Relaxed structures: YGaO3

One point defect at a time was put into YGaO3: O vacancy (site 1 of 3); Ga-on-Y antisite (site 1 of 2). The perfect cell has 40 atoms. Its lattice was held, and the atoms relaxed.

YGaO3 (C2/c), relaxed in r2SCAN+D3(BJ):
{"group": "C2/c", "cell": {"a": 10.196, "b": 9.359, "c": 5.639, "beta": 101.75}, "sites": [["Ga", "8f", 0.2054, 0.4056, 0.2804], ["O", "8f", 0.1112, 0.1029, 0.6382], ["O", "8f", 0.1208, 0.2553, 0.1142], ["O", "8f", 0.1431, 0.4436, 0.565], ["Y", "4e", 0, 0.0967, 0.25], ["Y", "4e", 0, 0.3111, 0.75]]}

A neutral O vacancy (site 1 of 3) in YGaO3 (C2/c), 40-atom cell, relaxed in HSE06:
39
Lattice="3.9463 -4.767 5.5382 3.9463 4.767 5.5382 -6.1678 -4.767 5.5384" pbc="T T T"
Y -0.291 -1.014 1.402
O 0.443 -0.979 3.527
Ga 2.243 -0.91 3.958
Y -0.857 -2.927 4.196
O 2.95 -2.302 4.925
O -2.466 -4.225 5.12
O 2.572 0.541 5.133
O -0.006 -2.466 6.199
O -0.156 0.959 6.292
Ga -3.687 -3.859 6.686
Ga 1.623 0.88 6.721
Y -1.416 -0.962 6.917
Y 3.631 -1.749 6.967
Ga 0.675 -3.871 7.126
O 2.506 -3.808 7.5
O -2.734 -2.514 7.619
O 2.326 2.264 7.666
O -3.019 -5.305 7.915
O 1.98 -0.567 7.874
O 4.745 0.556 8.728
O -0.223 -4.176 8.752
O -0.602 -7.037 8.941
O 4.465 -2.269 8.959
O -0.7 -0.957 9.057
Ga 1.088 -0.876 9.515
Y -1.965 -2.931 9.628
Y 3.142 -3.842 9.69
Ga 0.074 -5.647 9.892
Ga 5.14 -0.867 9.901
O 1.871 -5.728 10.306
O 6.936 -0.93 10.327
O 1.785 -2.301 10.404
O -0.829 -5.342 11.519
O 4.25 -0.562 11.528
O -1.161 -2.501 11.702
Y 2.518 -1.796 12.44
Ga -0.489 -3.883 12.66
O 1.297 -3.805 13.118
Y 2.036 -3.83 15.195

A neutral O vacancy (site 1 of 3) in YGaO3 (C2/c), 40-atom cell, relaxed in PBEsol:
39
Lattice="3.9531 -4.7102 5.5244 3.9531 4.7102 5.5244 -6.1941 -4.7102 5.5358" pbc="T T T"
Y -0.293 -1.001 1.395
O 0.434 -0.992 3.52
Ga 2.224 -0.922 3.986
Y -0.866 -2.942 4.193
O 2.942 -2.317 4.948
O -2.471 -4.206 5.185
O 2.588 0.508 5.193
O 0.006 -2.395 6.163
O -0.183 0.973 6.286
Ga -3.753 -3.797 6.702
Ga 1.587 0.885 6.744
Y -1.434 -0.942 6.903
Y 3.637 -1.67 6.956
Ga 0.705 -3.801 7.085
O 2.53 -3.743 7.478
O -2.783 -2.442 7.618
O 2.304 2.275 7.679
O 1.977 -0.546 7.918
O -3.01 -5.194 7.984
O 4.732 0.528 8.643
O -0.232 -4.128 8.688
O -0.592 -6.984 8.895
O 4.492 -2.279 8.912
O -0.731 -0.969 9.041
Ga 1.047 -0.889 9.534
Y -1.999 -2.952 9.594
Y 3.146 -3.805 9.668
Ga 0.092 -5.591 9.843
Ga 5.172 -0.87 9.848
O 1.885 -5.682 10.276
O 6.961 -0.939 10.293
O 1.759 -2.318 10.411
O 4.242 -0.531 11.449
O -0.843 -5.274 11.451
O -1.158 -2.436 11.643
Y 2.507 -1.716 12.413
Ga -0.48 -3.819 12.603
O 1.297 -3.732 13.096
Y 2.03 -3.791 15.165

A neutral O vacancy (site 1 of 3) in YGaO3 (C2/c), 40-atom cell, relaxed in r2SCAN:
39
Lattice="3.9584 -4.7296 5.5327 3.9584 4.7296 5.5327 -6.2131 -4.7296 5.5516" pbc="T T T"
Y -0.292 -1.004 1.397
O 0.441 -0.997 3.532
Ga 2.225 -0.922 3.994
Y -0.87 -2.959 4.202
O 2.945 -2.316 4.946
O -2.484 -4.239 5.206
O 2.579 0.497 5.21
O 0.003 -2.413 6.185
O -0.179 0.975 6.303
Ga -3.758 -3.819 6.718
Ga 1.586 0.888 6.759
Y -1.442 -0.946 6.919
Y 3.638 -1.667 6.967
Ga 0.7 -3.82 7.097
O 2.518 -3.759 7.489
O -2.795 -2.464 7.626
O 2.304 2.277 7.684
O 1.97 -0.533 7.942
O -3.033 -5.207 8.012
O 4.746 0.518 8.648
O -0.234 -4.162 8.694
O -0.6 -7.004 8.923
O 4.494 -2.278 8.937
O -0.729 -0.972 9.065
Y -2.01 -2.972 9.616
Ga 1.045 -0.892 9.551
Y 3.145 -3.82 9.686
Ga 0.086 -5.611 9.861
Ga 5.177 -0.87 9.862
O 1.872 -5.705 10.294
O 6.961 -0.942 10.304
O 1.753 -2.32 10.423
O -0.848 -5.278 11.462
O 4.252 -0.52 11.459
O -1.171 -2.457 11.678
Y 2.504 -1.716 12.436
Ga -0.489 -3.838 12.628
O 1.282 -3.75 13.117
Y 2.026 -3.805 15.198

A neutral O vacancy (site 1 of 3) in YGaO3 (C2/c), 40-atom cell, relaxed in r2SCAN+D3(BJ):
39
Lattice="3.9639 -4.6796 5.5109 3.9639 4.6796 5.5109 -6.2317 -4.6796 5.537" pbc="T T T"
Y -0.288 -0.987 1.389
O 0.44 -1.001 3.521
Ga 2.212 -0.925 4.004
Y -0.876 -2.962 4.189
O 2.939 -2.316 4.945
O -2.49 -4.222 5.242
O 2.586 0.469 5.242
O 0.012 -2.36 6.149
O -0.187 0.98 6.285
Ga -3.789 -3.77 6.713
Ga 1.566 0.892 6.761
Y 3.641 -1.613 6.943
Y -1.453 -0.928 6.895
Ga 0.715 -3.767 7.051
O 2.522 -3.707 7.461
O -2.828 -2.413 7.607
O 2.291 2.281 7.671
O -3.038 -5.121 8.039
O 1.973 -0.505 7.964
O -0.245 -4.132 8.622
O 4.746 0.495 8.569
O -0.592 -6.951 8.875
O 4.513 -2.276 8.887
O -0.741 -0.976 9.034
Ga 1.02 -0.899 9.542
Y 3.148 -3.787 9.65
Y -2.031 -2.977 9.575
Ga 0.098 -5.559 9.806
Ga 5.199 -0.869 9.801
O 1.873 -5.659 10.252
O 6.972 -0.945 10.258
O 1.734 -2.326 10.402
O -0.859 -5.211 11.384
O 4.248 -0.491 11.371
O -1.168 -2.41 11.616
Y 2.497 -1.661 12.391
Ga -0.481 -3.788 12.56
O 1.277 -3.694 13.072
Y 2.025 -3.77 15.148

A neutral Ga-on-Y antisite (site 1 of 2) in YGaO3 (C2/c), 40-atom cell, relaxed in HSE06:
{"group": "C2", "cell": {"a": 13.601, "b": 9.534, "c": 10.114, "beta": 125.47}, "sites": [["Ga", "2b", 0, 0.9801, 0.5], ["Ga", "4c", 0.0176, 0.7879, 0.8146], ["Ga", "4c", 0.0247, 0.2752, 0.3248], ["Ga", "4c", 0.2237, 0.9679, 0.4282], ["Ga", "4c", 0.23, 0.4646, 0.9307], ["O", "4c", 0.0497, 0.7899, 0.6588], ["O", "4c", 0.055, 0.1224, 0.6676], ["O", "4c", 0.0596, 0.2783, 0.1726], ["O", "4c", 0.0684, 0.6387, 0.1868], ["O", "4c", 0.0824, 0.9395, 0.2211], ["O", "4c", 0.084, 0.4253, 0.7246], ["O", "4c", 0.1679, 0.8103, 0.0189], ["O", "4c", 0.1734, 0.3123, 0.5228], ["O", "4c", 0.1744, 0.9751, 0.5674], ["O", "4c", 0.1851, 0.6107, 0.5676], ["O", "4c", 0.189, 0.1155, 0.0713], ["O", "4c", 0.193, 0.4748, 0.081], ["Y", "2a", 0, 0.0808, 0], ["Y", "2a", 0, 0.4761, 0], ["Y", "2b", 0, 0.5732, 0.5], ["Y", "4c", 0.2432, 0.7815, 0.7431], ["Y", "4c", 0.2447, 0.1749, 0.7481]]}

A neutral Ga-on-Y antisite (site 1 of 2) in YGaO3 (C2/c), 40-atom cell, relaxed in PBEsol:
{"group": "C2", "cell": {"a": 13.586, "b": 9.42, "c": 10.147, "beta": 125.52}, "sites": [["Ga", "2b", 0, 0.9759, 0.5], ["Ga", "4c", 0.0152, 0.7874, 0.8102], ["Ga", "4c", 0.0232, 0.2723, 0.3216], ["Ga", "4c", 0.2261, 0.9699, 0.4325], ["Ga", "4c", 0.2317, 0.4658, 0.9341], ["O", "4c", 0.0487, 0.7892, 0.6561], ["O", "4c", 0.0567, 0.1181, 0.67], ["O", "4c", 0.0591, 0.2774, 0.1708], ["O", "4c", 0.0707, 0.6361, 0.1905], ["O", "4c", 0.086, 0.94, 0.2239], ["O", "4c", 0.088, 0.4224, 0.7262], ["O", "4c", 0.1643, 0.8106, 0.0161], ["O", "4c", 0.1704, 0.3127, 0.5205], ["O", "4c", 0.1764, 0.977, 0.5703], ["O", "4c", 0.1831, 0.6142, 0.5651], ["O", "4c", 0.1874, 0.119, 0.0683], ["O", "4c", 0.193, 0.4767, 0.0819], ["Y", "2a", 0, 0.078, 0], ["Y", "2a", 0, 0.4765, 0], ["Y", "2b", 0, 0.5683, 0.5], ["Y", "4c", 0.2435, 0.7826, 0.7435], ["Y", "4c", 0.2441, 0.1792, 0.7482]]}

A neutral Ga-on-Y antisite (site 1 of 2) in YGaO3 (C2/c), 40-atom cell, relaxed in r2SCAN:
{"group": "C2", "cell": {"a": 13.606, "b": 9.459, "c": 10.172, "beta": 125.48}, "sites": [["Ga", "2b", 0, 0.9772, 0.5], ["Ga", "4c", 0.0151, 0.7877, 0.81], ["Ga", "4c", 0.023, 0.2726, 0.3214], ["Ga", "4c", 0.2259, 0.9694, 0.4326], ["Ga", "4c", 0.232, 0.4654, 0.9344], ["O", "4c", 0.0484, 0.7898, 0.6567], ["O", "4c", 0.0553, 0.1189, 0.6685], ["O", "4c", 0.0587, 0.277, 0.1713], ["O", "4c", 0.0699, 0.6368, 0.1902], ["O", "4c", 0.0867, 0.9385, 0.2251], ["O", "4c", 0.0889, 0.421, 0.7279], ["O", "4c", 0.1634, 0.8122, 0.0147], ["O", "4c", 0.1696, 0.3141, 0.5189], ["O", "4c", 0.1754, 0.9768, 0.5687], ["O", "4c", 0.1839, 0.613, 0.5655], ["O", "4c", 0.1883, 0.1181, 0.0687], ["O", "4c", 0.1935, 0.4768, 0.0816], ["Y", "2a", 0, 0.0769, 0], ["Y", "2a", 0, 0.4765, 0], ["Y", "2b", 0, 0.568, 0.5], ["Y", "4c", 0.2433, 0.7826, 0.7432], ["Y", "4c", 0.2439, 0.1799, 0.748]]}

A neutral Ga-on-Y antisite (site 1 of 2) in YGaO3 (C2/c), 40-atom cell, relaxed in r2SCAN+D3(BJ):
{"group": "C2", "cell": {"a": 13.577, "b": 9.359, "c": 10.196, "beta": 125.58}, "sites": [["Ga", "2b", 0, 0.9751, 0.5], ["Ga", "4c", 0.0132, 0.7871, 0.8067], ["Ga", "4c", 0.0216, 0.2708, 0.3187], ["Ga", "4c", 0.2277, 0.9706, 0.4359], ["Ga", "4c", 0.2334, 0.4662, 0.9371], ["O", "4c", 0.0479, 0.7892, 0.6556], ["O", "4c", 0.056, 0.1162, 0.6695], ["O", "4c", 0.0583, 0.2759, 0.1706], ["O", "4c", 0.0714, 0.6348, 0.193], ["O", "4c", 0.0899, 0.9378, 0.2279], ["O", "4c", 0.0923, 0.4185, 0.7303], ["O", "4c", 0.16, 0.8136, 0.0122], ["O", "4c", 0.1666, 0.3155, 0.5164], ["O", "4c", 0.1761, 0.9779, 0.5696], ["O", "4c", 0.1827, 0.6154, 0.5635], ["O", "4c", 0.1872, 0.1205, 0.0664], ["O", "4c", 0.1937, 0.4783, 0.0818], ["Y", "2a", 0, 0.0738, 0], ["Y", "2a", 0, 0.4765, 0], ["Y", "2b", 0, 0.5647, 0.5], ["Y", "4c", 0.2434, 0.1831, 0.7477], ["Y", "4c", 0.2435, 0.7833, 0.7435]]}
